Relaxed structures: Al3PAs2

Hydrostatic pressure was applied to Al3PAs2. The atoms and the lattice relaxed at each pressure.

Al3PAs2 (Imm2), at 1.5 GPa, relaxed in PBE (GPAW):
{"group": "Imm2", "cell": {"a": 3.978, "b": 11.925, "c": 5.618}, "sites": [["Al", "2a", 0, 0, 0.9886], ["Al", "4d", 0, 0.3378, 0.0057], ["As", "4d", 0, 0.1659, 0.2494], ["P", "2b", 0, 0.5, 0.2513]]}

Al3PAs2 (Imm2), at 3 GPa, relaxed in PBE (GPAW):
{"group": "Imm2", "cell": {"a": 3.953, "b": 11.853, "c": 5.583}, "sites": [["Al", "2a", 0, 0, 0.0114], ["Al", "4d", 0, 0.3378, 0.9943], ["As", "4d", 0, 0.1659, 0.7507], ["P", "2b", 0, 0.5, 0.7486]]}

Al3PAs2 (Imm2), at 6 GPa, relaxed in PBE (GPAW):
{"group": "Imm2", "cell": {"a": 3.911, "b": 11.723, "c": 5.521}, "sites": [["Al", "2a", 0, 0, 0.9885], ["Al", "4d", 0, 0.3378, 0.0057], ["As", "4d", 0, 0.1659, 0.2492], ["P", "2b", 0, 0.5, 0.2517]]}
